Orthorhombic BaRh2In5 from first principles

The starting structure is a calculated one from the Alexandria database (agm002380021).

How was it computed?
We optimised the atoms and lattice with plane-wave r2SCAN in our DFT code, keeping the symmetry. For comparison we relaxed it with PBEsol (our DFT code) and the machine-learned potential PET-OMAD-S.

Computing times, on virtual CPUs of a shared AMD EPYC server
Method | k-points | One run
r2SCAN (our DFT code) | 9×9×9 | 2.8 min on 1 CPU
r2SCAN (VASP) | 9×9×9 | not given
PBEsol (our DFT code) | 9×9×9 | 88 s on 1 CPU
r2SCAN+SOC (our DFT code) | 9×9×9 | 89 s on 4 CPUs
OFR2 (VASP) | 9×9×9 | not given
v2-sregTM (VASP) | 9×9×9 | not given
HSE06 (our DFT code) | 9×9×9 | 59 s on 16 CPUs
PET-OMAD-S | n/a | under 1 s on 1 CPU
One run is the wall time to compute the 8-atom cell from scratch, at fixed geometry with those k-points, plus any analysis of its bands, orbitals and charges, which differs between methods.

The density of states is a broadened average over interpolated bands, and can be 20% or more from the value at the Fermi level itself.

Where are the atoms?
data_BaRh2In5
_symmetry_space_group_name_H-M 'Immm'
_symmetry_Int_Tables_number 71
_cell_length_a 4.43
_cell_length_b 7.779
_cell_length_c 11.226
_cell_angle_alpha 90
_cell_angle_beta 90
_cell_angle_gamma 90
loop_
_atom_site_label
_atom_site_fract_x
_atom_site_fract_y
_atom_site_fract_z
Rh1 0 0.5 0.229
In1 0 0.5 0
In2 0 0.1969 0.3415
Ba1 0 0 0

What does the calculation predict?
Property | r2SCAN | PBEsol | PET-OMAD-S
Formation energy (eV/atom) | −0.528 | −0.430 | −0.420
Volume per atom (Å³) | 24.18 | 23.41 | 23.53
Bulk modulus (GPa) | n/a | 65 | 60
Density of states at E_F (states/eV per atom) | 0.49 | 0.50 | n/a
Shear modulus (GPa) | n/a | 26 | 25
Debye temperature from elasticity (K) | n/a | 209 | 206
Highest phonon at Γ (cm⁻¹) | n/a | 241 | 237

It has no band gap in r2SCAN, and the states at the Fermi level are mainly In p and Rh d. It has none in HSE06 either.

What is known of its stability?
At 0 K, PBEsol finds no imaginary vibration at the zone centre.